Relaxed structures: Co2PtNi3Al6

Films of Co2PtNi3Al6 with (100) faces were cut to different thicknesses. Each has the bulk's composition, and bare surfaces. Indices refer to the conventional cell of the ordered crystal (P2/m). On the tetragonal axes of the simpler crystal in which Co and Pt aren't told apart, (100) is of the type {102}. The in-plane lattice was held at the bulk's, and all atoms relaxed.

Co2PtNi3Al6 (P2/m), spin-polarized, relaxed in r2SCAN:
{"group": "P2/m", "cell": {"a": 6.391, "b": 2.935, "c": 8.143, "beta": 107.23}, "sites": [["Al", "2n", 0.0075, 0.5, 0.2633], ["Al", "2n", 0.3367, 0.5, 0.5811], ["Al", "2n", 0.3513, 0.5, 0.091], ["Co", "2m", 0.3339, 0, 0.3324], ["Ni", "1c", 0, 0, 0.5], ["Ni", "2m", 0.3237, 0, 0.8298], ["Pt", "1a", 0, 0, 0]]}

Co2PtNi3Al6 (P2/m), spin-polarized, relaxed in PBEsol:
{"group": "P2/m", "cell": {"a": 6.425, "b": 2.912, "c": 8.141, "beta": 108.31}, "sites": [["Al", "2n", 0.007, 0.5, 0.2634], ["Al", "2n", 0.3371, 0.5, 0.5815], ["Al", "2n", 0.352, 0.5, 0.091], ["Co", "2m", 0.3341, 0, 0.3335], ["Ni", "1c", 0, 0, 0.5], ["Ni", "2m", 0.3237, 0, 0.8293], ["Pt", "1a", 0, 0, 0]]}

The (100) surface of Co2PtNi3Al6 (P2/m), 6.1 Å film, spin-polarized, relaxed in r2SCAN:
12
Lattice="2.9345 0 0 0 8.1427 0 0 0 17.2946" pbc="T T F"
Al 1.467 6.121 6.428
Al 1.467 2.041 6.558
Co 0 4.074 6.651
Ni 0 0.029 6.76
Ni 0 2.053 8.647
Al 1.467 4.003 8.599
Pt 0 6.124 8.647
Al 1.467 0.103 8.695
Ni 0 4.077 10.535
Co 0 0.032 10.643
Al 1.467 2.065 10.737
Al 1.467 6.128 10.866

The (100) surface of Co2PtNi3Al6 (P2/m), 6.1 Å film, spin-polarized, relaxed in PBEsol:
12
Lattice="2.9119 0 0 0 8.1411 0 0 0 17.2946" pbc="T T F"
Al 1.456 6.061 6.415
Al 1.456 2.076 6.505
Ni 0 0.023 6.709
Co 0 4.053 6.758
Al 1.456 0.102 8.637
Ni 0 2.053 8.647
Pt 0 6.123 8.647
Al 1.456 4.003 8.657
Co 0 0.052 10.537
Ni 0 4.083 10.586
Al 1.456 2.029 10.79
Al 1.456 6.185 10.88

The (100) surface of Co2PtNi3Al6 (P2/m), 12.2 Å film, spin-polarized, relaxed in r2SCAN:
24
Lattice="2.9345 0 0 0 8.1427 0 0 0 23.3941" pbc="T T F"
Al 1.467 6.069 6.417
Al 1.467 1.968 6.566
Co 0 4.019 6.629
Ni 0 8.1 6.755
Al 1.467 3.939 8.567
Al 1.467 0.044 8.678
Ni 0 1.997 8.667
Pt 0 6.051 8.681
Ni 0 4.045 10.61
Al 1.467 2.01 10.7
Co 0 8.138 10.687
Al 1.467 6.138 10.796
Al 1.467 4.092 12.599
Al 1.467 0.078 12.694
Co 0 2.092 12.707
Ni 0 6.185 12.784
Ni 0 0.091 14.727
Al 1.467 2.044 14.716
Pt 0 4.18 14.713
Al 1.467 6.291 14.828
Ni 0 2.13 16.639
Al 1.467 0.119 16.828
Co 0 6.211 16.765
Al 1.467 4.161 16.978

The (100) surface of Co2PtNi3Al6 (P2/m), 12.2 Å film, spin-polarized, relaxed in PBEsol:
24
Lattice="2.9119 0 0 0 8.1411 0 0 0 23.3941" pbc="T T F"
Al 1.456 6.07 6.397
Al 1.456 2.056 6.513
Ni 0 0.002 6.737
Co 0 4.062 6.731
Al 1.456 3.975 8.605
Al 1.456 0.091 8.661
Ni 0 2.025 8.672
Pt 0 6.113 8.69
Ni 0 4.058 10.622
Co 0 0.023 10.685
Al 1.456 2.025 10.701
Al 1.456 6.15 10.797
Al 1.456 4.078 12.597
Al 1.456 0.062 12.693
Co 0 2.064 12.709
Ni 0 6.17 12.772
Ni 0 0.062 14.722
Al 1.456 1.996 14.733
Pt 0 4.115 14.704
Al 1.456 6.253 14.79
Ni 0 2.085 16.657
Co 0 6.166 16.663
Al 1.456 0.031 16.881
Al 1.456 4.158 16.997

The (100) surface of Co2PtNi3Al6 (P2/m), 18.3 Å film, spin-polarized, relaxed in r2SCAN:
36
Lattice="2.9345 0 0 0 8.1427 0 0 0 29.4937" pbc="T T F"
Al 1.467 6.002 6.415
Al 1.467 1.909 6.559
Co 0 3.954 6.635
Ni 0 8.037 6.746
Al 1.467 3.877 8.566
Ni 0 1.936 8.667
Pt 0 5.99 8.678
Al 1.467 8.126 8.668
Ni 0 3.982 10.612
Al 1.467 1.944 10.697
Co 0 8.074 10.68
Al 1.467 6.074 10.79
Al 1.467 4.028 12.6
Al 1.467 0.009 12.69
Co 0 2.028 12.706
Ni 0 6.104 12.776
Ni 0 0.034 14.747
Al 1.467 1.976 14.698
Pt 0 4.106 14.747
Al 1.467 6.236 14.795
Ni 0 2.108 16.718
Al 1.467 0.06 16.804
Co 0 6.183 16.788
Al 1.467 4.184 16.894
Al 1.467 2.137 18.704
Co 0 0.138 18.814
Al 1.467 6.267 18.797
Ni 0 4.23 18.882
Al 1.467 0.086 20.826
Pt 0 2.222 20.815
Ni 0 6.276 20.826
Al 1.467 4.334 20.927
Ni 0 0.174 22.747
Co 0 4.257 22.859
Al 1.467 6.303 22.935
Al 1.467 2.21 23.079

The (100) surface of Co2PtNi3Al6 (P2/m), 18.3 Å film, spin-polarized, relaxed in PBEsol:
36
Lattice="2.9119 0 0 0 8.1411 0 0 0 29.4937" pbc="T T F"
Al 1.456 6.073 6.402
Al 1.456 2.061 6.505
Ni 0 0.006 6.734
Co 0 4.065 6.729
Al 1.456 3.984 8.603
Al 1.456 0.096 8.655
Ni 0 2.032 8.666
Pt 0 6.118 8.693
Ni 0 4.074 10.624
Co 0 0.037 10.673
Al 1.456 2.035 10.696
Al 1.456 6.163 10.801
Al 1.456 4.087 12.601
Al 1.456 0.061 12.688
Co 0 2.076 12.697
Ni 0 6.166 12.777
Ni 0 0.034 14.747
Al 1.456 1.973 14.699
Pt 0 4.105 14.747
Al 1.456 6.237 14.794
Ni 0 2.044 16.717
Al 1.456 0.008 16.806
Co 0 6.134 16.797
Al 1.456 4.123 16.892
Al 1.456 2.047 18.693
Co 0 0.032 18.82
Al 1.456 6.175 18.797
Ni 0 4.136 18.87
Pt 0 2.092 20.801
Ni 0 6.178 20.828
Al 1.456 8.114 20.838
Al 1.456 4.227 20.891
Ni 0 0.063 22.76
Co 0 4.145 22.764
Al 1.456 6.149 22.988
Al 1.456 2.137 23.092
